Relaxed structures: InBiTe2

In InBiTe2, every Te atom was replaced by S or Se. Each began in the structure of InBiTe2, and the atoms and the lattice relaxed within its symmetry.

InBiTe2 (R3m), relaxed in LDA (ABINIT):
{"group": "R3m", "cell": {"a": 4.327, "c": 23.682}, "sites": [["Bi", "3a", 0, 0, 0.0002], ["In", "3a", 0, 0, 0.8314], ["Te", "3a", 0, 0, 0.4127], ["Te", "3a", 0, 0, 0.5877]]}

InBiTe2 (R3m), relaxed in rSCAN (GPAW):
{"group": "R3m", "cell": {"a": 4.457, "c": 24.753}, "sites": [["Bi", "3a", 0, 0, 0.9998], ["In", "3a", 0, 0, 0.8234], ["Te", "3a", 0, 0, 0.4125], ["Te", "3a", 0, 0, 0.5962]]}

InBiS2 (R3m), relaxed in r2SCAN (VASP):
{"group": "R3m", "cell": {"a": 4.031, "c": 23.661}, "sites": [["Bi", "3a", 0, 0, 0.9999], ["In", "3a", 0, 0, 0.8179], ["S", "3a", 0, 0, 0.4098], ["S", "3a", 0, 0, 0.6043]]}

InBiS2 (R3m), relaxed in LDA (ABINIT):
{"group": "R3m", "cell": {"a": 3.958, "c": 21.992}, "sites": [["Bi", "3a", 0, 0, 0.0005], ["In", "3a", 0, 0, 0.1736], ["S", "3a", 0, 0, 0.4051], ["S", "3a", 0, 0, 0.5888]]}

InBiS2 (R3m), relaxed in rSCAN (GPAW):
{"group": "R3m", "cell": {"a": 4.029, "c": 23.598}, "sites": [["Bi", "3a", 0, 0, 0.9998], ["In", "3a", 0, 0, 0.8178], ["S", "3a", 0, 0, 0.4101], ["S", "3a", 0, 0, 0.6042]]}
